Relaxed structures: Rh5Ni2

One point defect at a time was put into Rh5Ni2: Ni vacancy; Rh vacancy (site 2 of 3); Ni-on-Rh antisite (site 3 of 3). The perfect cell has 35 atoms. Its lattice was held, and the atoms relaxed.

Rh5Ni2 (I4/mmm), spin-polarized, relaxed in r2SCAN:
{"group": "I4/mmm", "cell": {"a": 2.661, "c": 25.564}, "sites": [["Ni", "4e", 0, 0, 0.2813], ["Rh", "2a", 0, 0, 0], ["Rh", "4e", 0, 0, 0.15], ["Rh", "4e", 0, 0, 0.425]]}

A neutral Ni vacancy in Rh5Ni2 (I4/mmm), 35-atom cell, spin-polarized, relaxed in r2SCAN:
{"group": "I4", "cell": {"a": 5.951, "c": 25.564}, "sites": [["Ni", "2a", 0, 0, 0.4814], ["Ni", "8c", 0.0913, 0.7018, 0.4189], ["Ni", "8c", 0.0983, 0.7079, 0.9791], ["Rh", "2a", 0, 0, 0.049], ["Rh", "2a", 0, 0, 0.2], ["Rh", "2a", 0, 0, 0.3502], ["Rh", "2a", 0, 0, 0.625], ["Rh", "2a", 0, 0, 0.7761], ["Rh", "8c", 0.0988, 0.6995, 0.2759], ["Rh", "8c", 0.099, 0.7043, 0.8517], ["Rh", "8c", 0.0997, 0.6991, 0.5491], ["Rh", "8c", 0.1008, 0.7001, 0.1246], ["Rh", "8c", 0.101, 0.7003, 0.7004]]}

A neutral Ni vacancy in Rh5Ni2 (I4/mmm), 35-atom cell, spin-polarized, relaxed in PBEsol:
{"group": "I4", "cell": {"a": 5.933, "c": 25.193}, "sites": [["Ni", "2a", 0, 0, 0.481], ["Ni", "8c", 0.092, 0.7008, 0.4192], ["Ni", "8c", 0.0977, 0.7101, 0.9787], ["Rh", "2a", 0, 0, 0.049], ["Rh", "2a", 0, 0, 0.2002], ["Rh", "2a", 0, 0, 0.351], ["Rh", "2a", 0, 0, 0.624], ["Rh", "2a", 0, 0, 0.777], ["Rh", "8c", 0.0992, 0.7042, 0.8523], ["Rh", "8c", 0.0998, 0.6995, 0.2767], ["Rh", "8c", 0.1002, 0.699, 0.5485], ["Rh", "8c", 0.1008, 0.6998, 0.1239], ["Rh", "8c", 0.1012, 0.7003, 0.7004]]}

A neutral Rh vacancy (site 2 of 3) in Rh5Ni2 (I4/mmm), 35-atom cell, spin-polarized, relaxed in r2SCAN:
{"group": "I4", "cell": {"a": 5.951, "c": 25.564}, "sites": [["Ni", "2a", 0, 0, 0.4816], ["Ni", "2a", 0, 0, 0.919], ["Ni", "8c", 0.0981, 0.7091, 0.983], ["Ni", "8c", 0.099, 0.6995, 0.4199], ["Rh", "2a", 0, 0, 0.1991], ["Rh", "2a", 0, 0, 0.3499], ["Rh", "2a", 0, 0, 0.6243], ["Rh", "2a", 0, 0, 0.7751], ["Rh", "8c", 0.0993, 0.7035, 0.1238], ["Rh", "8c", 0.0998, 0.7002, 0.6992], ["Rh", "8c", 0.1007, 0.6999, 0.8503], ["Rh", "8c", 0.1015, 0.7003, 0.2744], ["Rh", "8c", 0.1022, 0.6973, 0.5498]]}

A neutral Rh vacancy (site 2 of 3) in Rh5Ni2 (I4/mmm), 35-atom cell, spin-polarized, relaxed in PBEsol:
{"group": "I4", "cell": {"a": 5.933, "c": 25.193}, "sites": [["Ni", "2a", 0, 0, 0.4812], ["Ni", "2a", 0, 0, 0.9192], ["Ni", "8c", 0.0988, 0.7088, 0.9827], ["Ni", "8c", 0.0995, 0.6982, 0.42], ["Rh", "2a", 0, 0, 0.199], ["Rh", "2a", 0, 0, 0.3506], ["Rh", "2a", 0, 0, 0.6237], ["Rh", "2a", 0, 0, 0.7757], ["Rh", "8c", 0.0995, 0.703, 0.1233], ["Rh", "8c", 0.0995, 0.7003, 0.6993], ["Rh", "8c", 0.1008, 0.6998, 0.8506], ["Rh", "8c", 0.101, 0.7005, 0.2752], ["Rh", "8c", 0.1025, 0.6963, 0.5493]]}

A neutral Ni-on-Rh antisite (site 3 of 3) in Rh5Ni2 (I4/mmm), 35-atom cell, spin-polarized, relaxed in r2SCAN:
{"group": "I4", "cell": {"a": 5.951, "c": 25.564}, "sites": [["Ni", "2a", 0, 0, 0.4814], ["Ni", "2a", 0, 0, 0.7754], ["Ni", "2a", 0, 0, 0.9184], ["Ni", "8c", 0.0985, 0.6996, 0.4184], ["Ni", "8c", 0.1003, 0.7004, 0.9813], ["Rh", "2a", 0, 0, 0.05], ["Rh", "2a", 0, 0, 0.2002], ["Rh", "2a", 0, 0, 0.3498], ["Rh", "2a", 0, 0, 0.6253], ["Rh", "8c", 0.0995, 0.7, 0.1254], ["Rh", "8c", 0.0996, 0.7017, 0.8493], ["Rh", "8c", 0.0998, 0.7014, 0.7004], ["Rh", "8c", 0.1004, 0.7002, 0.5504], ["Rh", "8c", 0.1027, 0.6978, 0.2748]]}

A neutral Ni-on-Rh antisite (site 3 of 3) in Rh5Ni2 (I4/mmm), 35-atom cell, spin-polarized, relaxed in PBEsol:
{"group": "I4", "cell": {"a": 5.933, "c": 25.193}, "sites": [["Ni", "2a", 0, 0, 0.481], ["Ni", "2a", 0, 0, 0.7754], ["Ni", "2a", 0, 0, 0.9188], ["Ni", "8c", 0.0988, 0.6994, 0.4186], ["Ni", "8c", 0.1009, 0.7005, 0.9808], ["Rh", "2a", 0, 0, 0.0494], ["Rh", "2a", 0, 0, 0.2003], ["Rh", "2a", 0, 0, 0.3502], ["Rh", "2a", 0, 0, 0.6246], ["Rh", "8c", 0.099, 0.7, 0.1247], ["Rh", "8c", 0.0995, 0.702, 0.8499], ["Rh", "8c", 0.0996, 0.7011, 0.7005], ["Rh", "8c", 0.1004, 0.7001, 0.5498], ["Rh", "8c", 0.1023, 0.6987, 0.2757]]}
